Relaxed structures: CuAl7

Hydrostatic pressure was applied to CuAl7. The atoms and the lattice relaxed at each pressure.

CuAl7 (C2/m), at 1.5 GPa, relaxed in PBEsol (VASP):
{"group": "C2/m", "cell": {"a": 9.644, "b": 5.588, "c": 4.782, "beta": 109.3}, "sites": [["Al", "2b", 0, 0.5, 0], ["Al", "4e", 0.25, 0.25, 0], ["Al", "4h", 0, 0.2462, 0.5], ["Al", "4i", 0.2458, 0, 0.4874], ["Cu", "2a", 0, 0, 0]]}

CuAl7 (C2/m), at 3 GPa, relaxed in PBEsol (VASP):
{"group": "C2/m", "cell": {"a": 9.594, "b": 5.557, "c": 4.763, "beta": 109.33}, "sites": [["Al", "2b", 0, 0.5, 0], ["Al", "4e", 0.25, 0.25, 0], ["Al", "4h", 0, 0.2463, 0.5], ["Al", "4i", 0.2459, 0, 0.4877], ["Cu", "2a", 0, 0, 0]]}

CuAl7 (C2/m), at 6 GPa, relaxed in PBEsol (VASP):
{"group": "C2/m", "cell": {"a": 9.505, "b": 5.504, "c": 4.726, "beta": 109.37}, "sites": [["Al", "2b", 0, 0.5, 0], ["Al", "4e", 0.25, 0.25, 0], ["Al", "4h", 0, 0.2466, 0.5], ["Al", "4i", 0.2461, 0, 0.488], ["Cu", "2a", 0, 0, 0]]}
